Relaxed structures: Y2RuNi

Films of Y2RuNi with (110) faces were cut to different thicknesses. Each has the bulk's composition, and bare surfaces. The in-plane lattice was held at the bulk's, and all atoms relaxed.

The (110) surface of Y2RuNi (P4/mmm), 4.7 Å film, relaxed in PBEsol:
8
Lattice="6.6206 0 0 0 4.7596 0 0 0 15.374" pbc="T T F"
Y 1.689 2.38 6.403
Y 4.932 2.38 6.403
Ru 3.31 0 6.826
Ni 0 0 6.953
Ni 0 2.38 8.421
Ru 3.31 2.38 8.548
Y 1.689 0 8.971
Y 4.932 0 8.971

The (110) surface of Y2RuNi (P4/mmm), 7.1 Å film, relaxed in PBEsol:
12
Lattice="6.6206 0 0 0 4.7596 0 0 0 17.7479" pbc="T T F"
Y 1.693 2.38 6.451
Y 4.928 2.38 6.451
Ni 0 0 6.693
Ru 3.31 0 6.689
Y 1.654 0 8.874
Y 4.967 0 8.874
Ni 0 2.38 8.874
Ru 3.31 2.38 8.874
Ni 0 0 11.055
Ru 3.31 0 11.059
Y 1.693 2.38 11.296
Y 4.928 2.38 11.296

The (110) surface of Y2RuNi (P4/mmm), 9.5 Å film, relaxed in PBEsol:
16
Lattice="6.6206 0 0 0 4.7596 0 0 0 20.1219" pbc="T T F"
Y 1.691 2.38 6.437
Y 4.93 2.38 6.437
Ru 3.31 0 6.735
Ni 0 0 6.77
Ni 0 2.38 8.643
Ru 3.31 2.38 8.792
Y 1.659 0 8.901
Y 4.962 0 8.901
Y 1.659 2.38 11.22
Y 4.962 2.38 11.22
Ru 3.31 0 11.33
Ni 0 0 11.479
Ni 0 2.38 13.352
Ru 3.31 2.38 13.387
Y 1.691 0 13.685
Y 4.93 0 13.685

The (110) surface of Y2RuNi (P4/mmm), 11.9 Å film, relaxed in PBEsol:
20
Lattice="6.6206 0 0 0 4.7596 0 0 0 22.4958" pbc="T T F"
Y 1.686 2.38 6.448
Y 4.934 2.38 6.448
Ni 0 0 6.74
Ru 3.31 0 6.72
Ni 0 2.38 8.725
Ru 3.31 2.38 8.836
Y 1.656 0 8.884
Y 4.965 0 8.884
Ni 0 0 11.248
Ru 3.31 0 11.248
Y 1.663 2.38 11.248
Y 4.958 2.38 11.248
Y 1.656 0 13.612
Y 4.965 0 13.612
Ru 3.31 2.38 13.66
Ni 0 2.38 13.771
Ni 0 0 15.756
Ru 3.31 0 15.776
Y 1.686 2.38 16.048
Y 4.934 2.38 16.048
